Ru2BC (P-6m2)

Ru2BC was built from RuB (P-6m2) by making a 1 + 1 superlattice of B and C (0001) planes.

r2SCAN: meta-GGA DFT (VASP), gave the structure
HSE06: hybrid DFT (VASP), at the r2SCAN geometry
PBEsol: plane-wave DFT (VASP), relaxed for itself
RPA@r2SCAN: random-phase approximation (VASP), at the r2SCAN geometry

Computing times, on virtual CPUs of a shared Intel Xeon server
Method | k-points | One run
r2SCAN (VASP) | 15×15×7 | not given
r2SCAN (GPAW) | 15×15×7 | 13 min on 2 CPUs
PBEsol (VASP) | 15×15×7 | not given
TPSS (Quantum ESPRESSO) | 15×15×7 | not given
MS-PBEl (VASP) | 15×15×7 | not given
HSE06 (VASP) | 14×14×6 | not given
RPA@r2SCAN (VASP) | n/a | not given
One run is the wall time to compute the 4-atom cell from scratch, at fixed geometry with those k-points, plus any analysis of its bands, orbitals and charges, which differs between methods. HSE06 (VASP) takes its exact exchange from every second k-point along each axis. The RPA's time for a cell covers about twenty starts of its program, on the primitive cell and several k-meshes, which count as one run.

The formation energy's elemental references include diamond-cubic C. The RPA's numerical error is about 5 meV per atom in a crystal with a clear gap and 15 in one without, or at times three times that, so it doesn't resolve smaller differences. HSE06 tends to make a metal's bands too wide and its moments too large, so a GGA is often nearer to measurement. The density of states is a broadened average over interpolated bands, and can be 20% or more from the value at the Fermi level itself.

The crystal is hexagonal, P-6m2 (No. 187), with a = 2.890 Å, c = 5.494 Å. Its sites are C 1c (1/3, 2/3, 0); B 1d (1/3, 2/3, 1/2); Ru 2g (0, 0, 0.244).

At 0 K, PBEsol finds no imaginary vibration at the zone centre. In r2SCAN it is unstable against its elements.

Property | Method and value
Formation energy (eV/atom) | r2SCAN gives 0.046, PBEsol gives 0.035, RPA@r2SCAN gives 0.110
Volume per atom (Å³) | r2SCAN gives 9.93, PBEsol gives 9.76
Bulk modulus (GPa) | PBEsol gives 355
Density of states within 0.4 eV of E_F (states/eV per atom) | r2SCAN gives 0.33, HSE06 gives 0.20, PBEsol gives 0.36
Shear modulus (GPa) | PBEsol gives 156
Debye temperature from elasticity (K) | PBEsol gives 628

It has no band gap in r2SCAN, and the states at the Fermi level are mainly Ru d. It has none in HSE06 either.